Relaxed structures: BiNbO4

Films of BiNbO4 with (010) faces were cut to different thicknesses. Each has the bulk's composition, and bare surfaces. Indices refer to the conventional cell of the ordered crystal (P2/c). The in-plane lattice was held at the bulk's, and all atoms relaxed.

The (010) surface of BiNbO4 (P2/c), 5.7 Å film, relaxed in PBE (VASP):
12
Lattice="5.4092 0.0015 0 -0.5325 5.2592 0 0 0 17.5705" pbc="T T F"
O 0.378 0.326 6.435
O 2.443 2.304 6.435
Bi 3.849 3.946 7.442
Nb 1.41 1.315 7.54
O 2.68 0.008 8.354
O 0.141 2.622 8.354
O 5.385 0.009 9.217
O 2.845 2.623 9.217
Nb 4.115 1.316 10.03
Bi 1.144 3.945 10.129
O 3.082 0.327 11.136
O 5.148 2.305 11.136

The (010) surface of BiNbO4 (P2/c), 11.5 Å film, relaxed in PBE (VASP):
24
Lattice="5.4092 0.0015 0 -0.5325 5.2592 0 0 0 23.3047" pbc="T T F"
O 0.493 0.227 6.467
O 2.328 2.403 6.467
Bi 3.849 3.946 7.427
Nb 1.41 1.315 7.595
O 2.829 0.109 8.382
O -0.009 2.522 8.382
O 0.088 0.096 9.195
O 2.733 2.534 9.195
Nb 4.115 1.316 9.904
Bi 1.144 3.945 10.31
O 3.419 0.067 11.112
O 4.811 2.564 11.112
O 0.715 0.067 12.193
O 2.106 2.564 12.193
Bi 3.849 3.946 12.995
Nb 1.41 1.315 13.401
O 2.792 0.097 14.11
O 0.028 2.534 14.11
O 0.125 0.108 14.923
O 2.696 2.522 14.923
Nb 4.115 1.316 15.709
Bi 1.144 3.945 15.877
O 3.197 0.228 16.838
O 5.032 2.404 16.838

The (010) surface of BiNbO4 (P2/c), 17.2 Å film, relaxed in PBE (VASP):
36
Lattice="5.4092 0.0015 0 -0.5325 5.2592 0 0 0 29.0388" pbc="T T F"
O 0.507 0.214 6.473
O 2.313 2.416 6.473
Bi 3.849 3.946 7.427
Nb 1.41 1.315 7.602
O 2.851 0.126 8.379
O -0.031 2.505 8.379
O 0.103 0.098 9.201
O 2.718 2.532 9.201
Nb 4.115 1.316 9.885
Bi 1.144 3.945 10.343
O 3.443 0.059 11.108
O 4.787 2.573 11.108
O 0.774 0.032 12.225
O 2.047 2.599 12.225
Bi 3.849 3.946 12.967
Nb 1.41 1.315 13.447
O 2.898 0.165 14.117
O -0.077 2.465 14.117
O 0.193 0.165 14.922
O 2.627 2.466 14.922
Nb 4.115 1.316 15.592
Bi 1.144 3.945 16.072
O 3.478 0.032 16.814
O 4.752 2.6 16.814
O 0.738 0.058 17.931
O 2.082 2.572 17.931
Bi 3.849 3.946 18.695
Nb 1.41 1.315 19.154
O 2.807 0.099 19.838
O 0.013 2.531 19.838
O 0.147 0.125 20.66
O 2.674 2.505 20.66
Nb 4.115 1.316 21.437
Bi 1.144 3.945 21.612
O 3.212 0.215 22.566
O 5.018 2.417 22.566
